Relaxed structures: InGa4Bi

Films of InGa4Bi with (11-20) faces were cut to different thicknesses. Each has the bulk's composition, and bare surfaces. The in-plane lattice was held at the bulk's, and all atoms relaxed.

The (11-20) surface of InGa4Bi (P6/mmm), 4.7 Å film, relaxed in PBEsol:
12
Lattice="6.63 0 0 0 8.2869 0 0 0 15.365" pbc="T T F"
In 0 4.143 6.217
Ga 1.489 1.325 6.53
Ga 5.141 1.325 6.53
Ga 1.489 6.962 6.53
Ga 5.141 6.962 6.53
Bi 3.315 4.143 6.552
Bi 3.315 0 8.813
Ga 1.489 2.818 8.835
Ga 5.141 2.818 8.835
Ga 1.489 5.469 8.835
Ga 5.141 5.469 8.835
In 0 0 9.148

The (11-20) surface of InGa4Bi (P6/mmm), 7.1 Å film, relaxed in PBEsol:
18
Lattice="6.63 0 0 0 8.2869 0 0 0 17.73" pbc="T T F"
In 0 4.143 6.377
Ga 1.488 1.357 6.514
Ga 5.142 1.357 6.514
Ga 1.488 6.93 6.514
Ga 5.142 6.93 6.514
Bi 3.315 4.143 6.668
In 0 0 8.865
Bi 3.315 0 8.865
Ga 1.533 2.801 8.865
Ga 5.097 2.801 8.865
Ga 1.533 5.486 8.865
Ga 5.097 5.486 8.865
Bi 3.315 4.143 11.061
Ga 1.488 1.357 11.216
Ga 5.142 1.357 11.216
Ga 1.488 6.93 11.216
Ga 5.142 6.93 11.216
In 0 4.143 11.353

The (11-20) surface of InGa4Bi (P6/mmm), 9.5 Å film, relaxed in PBEsol:
24
Lattice="6.63 0 0 0 8.2869 0 0 0 20.095" pbc="T T F"
In 0 4.143 6.33
Ga 1.905 1.356 6.566
Ga 4.725 1.356 6.566
Ga 1.905 6.931 6.566
Ga 4.725 6.931 6.566
Bi 3.315 4.143 6.857
In 0 0 8.519
Ga 1.372 2.759 8.891
Ga 5.258 2.759 8.891
Ga 1.372 5.528 8.891
Ga 5.258 5.528 8.891
Bi 3.315 0 9.074
Bi 3.315 4.143 11.021
Ga 1.372 1.385 11.204
Ga 5.258 1.385 11.204
Ga 1.372 6.902 11.204
Ga 5.258 6.902 11.204
In 0 4.143 11.576
Bi 3.315 0 13.238
Ga 1.905 2.788 13.529
Ga 4.725 2.788 13.529
Ga 1.905 5.499 13.529
Ga 4.725 5.499 13.529
In 0 0 13.765

The (11-20) surface of InGa4Bi (P6/mmm), 11.8 Å film, relaxed in PBEsol:
30
Lattice="6.63 0 0 0 8.2869 0 0 0 22.46" pbc="T T F"
Bi 3.315 4.143 6.393
Ga 1.471 1.389 6.474
Ga 5.159 1.389 6.474
Ga 1.471 6.898 6.474
Ga 5.159 6.898 6.474
In 0 4.143 6.55
Bi 3.315 0 8.758
Ga 1.772 2.788 8.828
Ga 4.858 2.788 8.828
Ga 1.772 5.499 8.828
Ga 4.858 5.499 8.828
In 0 0 8.882
Ga 1.459 1.387 11.23
Ga 5.171 1.387 11.23
In 0 4.143 11.23
Bi 3.315 4.143 11.23
Ga 1.459 6.9 11.23
Ga 5.171 6.9 11.23
In 0 0 13.578
Ga 1.772 2.788 13.631
Ga 4.858 2.788 13.631
Ga 1.772 5.499 13.631
Ga 4.858 5.499 13.631
Bi 3.315 0 13.702
In 0 4.143 15.91
Ga 1.471 1.389 15.986
Ga 5.159 1.389 15.986
Ga 1.471 6.898 15.986
Ga 5.159 6.898 15.986
Bi 3.315 4.143 16.067
